Trigonal Ti2GeO from first principles

Ti2GeO was built from Ti2GeN (R-3m) by replacing N by O.

How was it computed?
The geometry is from r2SCAN (500 eV cutoff) under symmetry constraints. Values from the hybrid HSE06 follow a separate relaxation.

Computing times, on virtual CPUs of a shared AMD EPYC server
Method | k-points | One run
r2SCAN | 14×14×14 | 49 s on 1 CPU
HSE06 | 11×11×11 | 60 s on 6 CPUs
PBEsol+DMFT (w2dynamics) | 16×16×16 | not given
One run is the wall time to compute the 4-atom cell from scratch, at fixed geometry with those k-points, plus any analysis of its bands, orbitals and charges, which differs between methods. DMFT's k-points and times are for primitive cells, which can have fewer atoms, and one run covers its bands and all the iterations of its loop.

A machine-learned potential finds that this structure, once disturbed, distorts and gains at least 79 meV per atom. The plasma energy is the unscreened one, from the bands' slopes on the Fermi surface, which was sampled on a fine grid of its own, and not on the k-mesh. It is not the plasmon's energy, which is shifted by transitions between bands. Among metals that have been measured, Drude fits to optical data mostly come within 10% of such values for simple and noble metals. They are up to about 40% lower for transition metals and their compounds, and lower still for strongly correlated ones. The mean over directions is a root mean square, and can be far from the value in any one direction: here the values in the basal plane and along c differ by a factor of up to 1.6. The product ρλ of resistivity and mean free path follows from the Fermi surface alone, which was sampled on a fine grid of its own, and not on the k-mesh. It assumes one mean free path λ for all electrons, and gives neither ρ nor λ by itself. The smaller it is, the less resistivity a thin film's or wire's surfaces add. As a guide to real films it is rough: among metals that have been measured, fits to resistivity against thickness match it for some, and are larger for most, at times tenfold. The mean over directions is a harmonic one, and can be far from the value in any one direction: here the values in the basal plane and along c differ by a factor of up to 2.2. HSE06 tends to make a metal's bands too wide and its moments too large, so a GGA is often nearer to measurement.

What does the calculation predict?
Method | Formation energy (eV/atom) | Volume per atom (Å³) | Drude plasma energy (mean over directions), in eV | Resistivity times mean free path, ρλ (mean over directions), in 10⁻¹⁶ Ω m²
r2SCAN | −1.448 | 12.69 | 4.18 | 11.5
HSE06 | −1.359 | 12.53 | n/a | n/a

It has no band gap in r2SCAN, and the states at the Fermi level are mainly Ti d. It has none in HSE06 either. Dynamical mean-field theory (PBEsol+DMFT in w2dynamics; U = 4.6 eV and J = 0.57 eV on Ti d; a static U of 8 eV on O p) describes the paramagnet at 600 K. Such results depend on U and J, and some true Mott insulators stay metals. The paramagnet is a Fermi liquid. It has a mass enhancement of 1.3 and no large unscreened d moment.

What is known of its stability?
At 0 K, PBEsol in a DFT program finds it unstable against strain.

Where are the atoms?
data_Ti2GeO
_symmetry_space_group_name_H-M 'R-3m'
_symmetry_Int_Tables_number 166
_cell_length_a 2.887
_cell_length_b 2.887
_cell_length_c 21.087
_cell_angle_alpha 90
_cell_angle_beta 90
_cell_angle_gamma 120
loop_
_atom_site_label
_atom_site_fract_x
_atom_site_fract_y
_atom_site_fract_z
O1 0 0 0.5
Ti1 0 0 0.2306
Ge1 0 0 0